Computed properties of CdMnSe2 (Pmm2)

CdMnSe2 was modelled from CdZnTe2 (Pmm2; itself made from CdTe by substitution) by replacing Zn by Mn, then replacing Te by Se.

Method
Structure relaxed by HSE06 in our DFT code. Relaxed separately: r2SCAN (our DFT code) and the machine-learned potential MACE-MPA-0.

Computing times, on virtual CPUs of a shared AMD EPYC server
Method | k-points | One run
HSE06 (our DFT code) | 4×4×1 | 2.3 min on 2 CPUs
r2SCAN (our DFT code) | 7×7×2 | 2.8 min on 2 CPUs
r2SCAN+rVV10 (our DFT code) | 7×7×2 | 2.1 min on 2 CPUs
PBE0 (our DFT code) | 4×4×1 | 3.2 min on 2 CPUs
G0W0@HSE06 (VASP) | 2×2×1 | not given
evGW@r2SCAN (VASP) | 2×2×1 | not given
MACE-MPA-0 | n/a | under 1 s on 1 CPU
PBEsol+DMFT (w2dynamics) | 8×8×2 | not given
One run is the wall time to compute the 12-atom cell from scratch, at fixed geometry with those k-points, plus any analysis of its bands, orbitals and charges, which differs between methods. Semilocal runs correct the energies, forces and stresses of HSE06 (our DFT code) and PBE0 (our DFT code) for a coarse k-mesh, and a single run's time leaves them out. DMFT's k-points and times are for primitive cells, which can have fewer atoms, and one run covers its bands and all the iterations of its loop.

The formation energy's elemental references include antiferromagnetic fcc Mn. The HSE06 k-mesh is coarse, which can put its gap about 0.05 eV off. Bulk CdMnSe2 was computed with parallel spins. At its relaxed geometry under PBEsol, the lower of two antiparallel starts ends about 170 meV per magnetic atom lower, so the moment, gap and stability given are not the ground state's.

Properties
Method | Band gap (eV) | Formation energy (eV/atom) | Spin moment per atom (μB) | Volume per atom (Å³)
HSE06 | 1.42 | −0.900 | 1.25 | 27.60
r2SCAN | 0.73 | −0.838 | 1.25 | 27.22
MACE-MPA-0 | n/a | −0.526 | n/a | 28.24

evGW@r2SCAN tends to overestimate gaps. The self-consistent evGW@r2SCAN in the program VASP gives a band gap of 1.41 eV. PBEsol in our DFT code disagrees on the band gap, giving 0.04 eV. PBE0 typically makes a semiconductor's gap 0.5 eV too wide. The hybrid PBE0 in our DFT code disagrees on the band gap, giving 2.05 eV. Dynamical mean-field theory (PBEsol+DMFT in w2dynamics; U = 6 eV and J = 0.76 eV on Mn d; a static U of 3 eV on Se p) describes the paramagnet at 600 K. Such results depend on U and J, and a gap is typically 0.6 eV off. The paramagnet is an insulator, whose gap is set by a wide band with few states. It has a gap of about 1.4 eV and unscreened d moments of up to 4.8 μB.

Stability
At 0 K, HSE06 finds no imaginary vibration at the zone centre.

Structure
Orthorhombic, Pmm2 (No. 25), with a = 4.282 Å, b = 4.282 Å, c = 18.060 Å
Mn 1a (0, 0, 0.6645), 1a (0, 0, 0.3315), 1d (1/2, 1/2, 0.1708)
Cd 1a (0, 0, 0.0043), 1d (1/2, 1/2, 0.8309), 1d (1/2, 1/2, 0.4981)
Se 1b (0, 1/2, 0.7436), 1c (1/2, 0, 0.5853), 1b (0, 1/2, 0.4109), 1c (1/2, 0, 0.2512), 1b (0, 1/2, 0.0915), 1c (1/2, 0, 0.9176)